Cr3Ni2Ge (I-42d)

The starting structure is that of Nb3Ni2Si (Fd-3m), with Nb replaced by Cr, and Si replaced by Ge.

VASP relaxed the atoms and the lattice in PBE, with PBE PAW potentials (Cr_pv, Ni_pv, Ge_d), a 520 eV cutoff, Gaussian smearing of 0.1 eV and 4×4×4 k-points along the computed cell's own vectors. The spins are collinear and spin–orbit coupling is left out, so no moment has an orbital part. An atom's moment is the part within a sphere round it, so the atoms' moments needn't add up to the cell's. In a test, such moments on V to Ni lay typically 0.2 to 0.4 μB from measured ordered moments. In a test, a search of spin orders like the one below ended with antiparallel spins for three in four known antiferromagnets, and with parallel ones for seven in eight ferromagnets.

Computing times, on virtual CPUs of a shared Intel Xeon server
Method | k-points | Work | Runs | Total CPU time
PBE (VASP) | 4×4×4 | 1 cell of 24 atoms, relaxed | 15 | 26 h
A total includes any relaxation, mostly from another method's geometry, and further runs for band edges, spin states, other properties or references, whose cells and meshes can differ.

A machine-learned potential finds that the relaxed structure, once disturbed, distorts and gains about 26 meV per atom or more. The relaxed crystal lies within 0.1 Å of the higher symmetry I41/amd. In a test of crystals so near a higher symmetry, about one in twenty had stopped over 1 meV per atom short of its minimum. The PBE formation energy is against the pure elements, each relaxed by the same method, and has no fitted corrections. In a test on known compounds, such values lay typically 0.05 eV per atom from measured enthalpies, and over 0.18 in one case of ten.

The crystal is tetragonal (I-42d). Its 24-atom cell in extended XYZ format, in Å:
24
Lattice="0 5.4082 5.3519 5.3519 0 5.3519 5.3519 5.4082 0" pbc="T T T"
Cr 5.352 2.075 5.352
Cr 0.769 2.706 2.716
Cr 4.583 2.706 2.636
Cr 2.676 4.779 2.676
Cr 2.636 2.703 0.769
Cr 2.716 2.703 4.583
Cr 5.312 5.407 1.907
Cr 1.907 5.41 5.391
Cr 8.797 5.41 5.312
Cr 5.391 5.407 8.797
Cr 2.676 0.629 2.676
Cr 5.352 8.742 5.352
Ni 8.966 9.034 8.955
Ni 4.413 6.33 6.279
Ni 6.279 4.487 6.29
Ni 6.29 6.33 4.425
Ni 7.089 9.034 7.101
Ni 7.101 7.191 8.966
Ni 8.955 7.191 7.089
Ni 4.425 4.487 4.413
Ge 6.692 6.76 6.688
Ge 6.688 4.056 4.012
Ge 4.012 6.76 4.016
Ge 4.016 4.056 6.692

Spin moments in μB, in the same order of atoms:
PBE: 2.55 2.74 2.74 2.55 −2.74 −2.74 −2.74 2.74 2.74 −2.74 −2.55 −2.55 −0.01 −0.01 0.01 −0.01 −0.01 0.01 0.01 0.01 0.00 0.00 0.00 0.00

Net spin moment of the 24-atom cell: PBE gives 0.00 μB
Formation energy: PBE gives 0.062 eV/atom
Volume: PBE gives 12.91 Å³ per atom

In PBE the state given has antiparallel spins that cancel, and no gap or one of under 0.1 eV. Its spins started with sizes of 3 μB on Cr. The crystal was first relaxed from a start with parallel spins, and two other patterns of signs were then tried at that geometry. The lower lay 179 meV per atom of Cr below the first state, so it was relaxed in its turn and is the one given. The first had parallel spins, with a net moment of 25.66 μB for this cell. An order that wasn't tried may lie lower. The relaxation kept the symmetry of the atoms and their starting spins. Any distortions of under 0.02 Å were then averaged out. The crystal started in the space group Fd-3m and ended in I-42d. That change may belong to this one state at 0 K, and need not be seen in a sample.

As the formation energy is positive, the crystal is unstable against its elements in this method.